ScTi3Co16Au4 (P-43m)

This crystal was built from TiCo4Au (F-43m) by replacing 25% of the Ti by Sc in an ordered pattern.

The geometry is from r2SCAN (VASP, 450 eV cutoff) under symmetry constraints. Values from PBEsol (GPAW) and the machine-learned potential SevenNet-0 follow a separate relaxation.

Computing times, on virtual CPUs of a shared Intel Xeon server
Method | k-points | One run
r2SCAN (VASP) | 5×5×5 | not given
r2SCAN (GPAW) | 5×5×5 | 35 min on 8 CPUs
PBEsol (GPAW) | 5×5×5 | 4 min on 8 CPUs
SevenNet-0 | n/a | under 1 s on 1 CPU
PBEsol+DMFT (w2dynamics) | 6×6×6 | not given
One run is the wall time to compute the 24-atom cell from scratch, at fixed geometry with those k-points, plus any analysis of its bands, orbitals and charges, which differs between methods. DMFT's k-points and times are for primitive cells, which can have fewer atoms, and one run covers its bands and all the iterations of its loop.

r2SCAN tends to overstate a metal's moments. The density of states is a broadened average over interpolated bands, and can be 20% or more from the value at the Fermi level itself. The spins were started parallel, and another order may lie lower.

Property | Method and value
Formation energy (eV/atom) | PBEsol gives −0.174, SevenNet-0 gives −0.149
Spin moment per atom (μB) | PBEsol gives 0.80
Volume per atom (Å³) | PBEsol gives 12.43, SevenNet-0 gives 13.07
Bulk modulus (GPa) | SevenNet-0 gives 164
Density of states within 0.4 eV of E_F (states/eV per atom) | PBEsol gives 1.26

Dynamical mean-field theory (PBEsol+DMFT in w2dynamics; U = 7.3 eV and J = 0.88 eV on Co d; U = 3.7 eV and J = 0.57 eV on Ti d) describes the paramagnet at 600 K. Such results depend on U and J. The paramagnet is a Fermi liquid. It has a mass enhancement of 2.2 and unscreened d moments of up to 0.7 μB.

At 0 K, SevenNet-0 finds no imaginary vibration at the zone centre.

data_ScTi3Co16Au4
_symmetry_space_group_name_H-M 'P-43m'
_symmetry_Int_Tables_number 215
_cell_length_a 6.756
_cell_length_b 6.756
_cell_length_c 6.756
_cell_angle_alpha 90
_cell_angle_beta 90
_cell_angle_gamma 90
loop_
_atom_site_label
_atom_site_fract_x
_atom_site_fract_y
_atom_site_fract_z
Sc1 0 0 0
Ti1 0 0.5 0.5
Co1 0.3735 0.3735 0.3735
Co2 0.1277 0.1277 0.3791
Au1 0.2502 0.2502 0.7498